Relaxed structures: In

In pure In, one In atom in 24 (8-fold site) was replaced by Cd, Hg or Pb. All runs used one cell of 24 atoms, in which the atoms and the lattice relaxed.

In (P63/m), relaxed in r2SCAN:
{"group": "P6_3/m", "cell": {"a": 8.979, "c": 4.83}, "sites": [["In", "6h", 0.1004, 0.8298, 0.75], ["In", "6h", 0.1084, 0.5988, 0.25]]}

In (P63/m), relaxed in HSE06:
{"group": "P6_3/m", "cell": {"a": 8.98, "c": 4.896}, "sites": [["In", "6h", 0.0974, 0.8281, 0.75], ["In", "6h", 0.1082, 0.5991, 0.25]]}

Pb substituting for In (8-fold site) in In (P63/m), 1 in 24, relaxed in r2SCAN (doubtful: the cells may differ in a second way, such as a distortion that only some of them made, so their differences needn't come from the stated change):
24
Lattice="9.1334 -0.0168 0 -4.5843 7.8482 0 0 0 9.4677" pbc="T T T"
In 5.552 1.051 1.183
In -0.619 2.584 1.183
Pb 2.679 2.625 1.183
In 5.59 4.138 1.183
In 2.533 6.086 1.183
In -2.049 7.011 1.183
In 4.635 5.92 3.505
In 0.04 7.115 3.521
In 7.515 0.76 3.59
In 1.495 0.922 3.621
In 1.524 4.327 3.624
In -1.593 4.408 3.584
In 5.439 1.069 5.917
In -0.592 2.596 5.917
In 2.71 2.63 5.917
In 5.471 4.174 5.917
In 2.618 6.139 5.917
In -1.975 6.97 5.917
In 7.515 0.76 8.245
In 1.495 0.922 8.213
In 1.524 4.327 8.21
In -1.593 4.408 8.25
In 4.635 5.92 8.329
In 0.04 7.115 8.314

Pb substituting for In (8-fold site) in In (P63/m), 1 in 24, relaxed in PBEsol:
24
Lattice="8.9361 -0.0709 0 -4.5324 7.5428 0 0 0 9.8827" pbc="T T T"
In 5.04 0.688 1.235
In -0.429 2.002 1.235
Pb 2.694 2.906 1.235
In 5.802 3.652 1.235
In 2.932 6.203 1.235
In -2.554 6.886 1.235
In 6.984 0.613 3.735
In -1.337 3.84 3.714
In 4.793 5.434 3.682
In -0.539 6.783 3.692
In 1.411 1.232 3.756
In 1.682 4.573 3.771
In 4.967 0.721 6.177
In -0.433 2.092 6.177
In 2.692 2.873 6.177
In 5.699 3.678 6.177
In 2.953 6.195 6.177
In -2.506 6.817 6.177
In 6.984 0.613 8.619
In 1.411 1.232 8.598
In -1.337 3.84 8.639
In 1.682 4.573 8.582
In 4.793 5.434 8.671
In -0.539 6.783 8.661

Pb substituting for In (8-fold site) in In (P63/m), 1 in 24, relaxed in HSE06 (doubtful: the cells may differ in a second way, such as a distortion that only some of them made, so their differences needn't come from the stated change):
24
Lattice="9.1136 -0.0404 0 -4.5947 7.8004 0 0 0 9.7095" pbc="T T T"
In 5.487 0.99 1.214
In -0.539 2.5 1.214
Pb 2.724 2.696 1.214
In 5.627 4.109 1.214
In 2.569 6.102 1.214
In -2.14 7.004 1.214
In 4.627 5.85 3.622
In -0.075 7.049 3.611
In 7.437 0.764 3.674
In 1.489 0.987 3.703
In -1.605 4.253 3.67
In 1.535 4.32 3.709
In 5.4 0.965 6.068
In -0.507 2.524 6.068
In 2.746 2.652 6.068
In 5.523 4.088 6.068
In 2.605 6.116 6.068
In -2.085 6.927 6.068
In 1.489 0.987 8.434
In 1.535 4.32 8.427
In 7.437 0.764 8.463
In -1.605 4.253 8.467
In 4.627 5.85 8.514
In -0.075 7.049 8.526
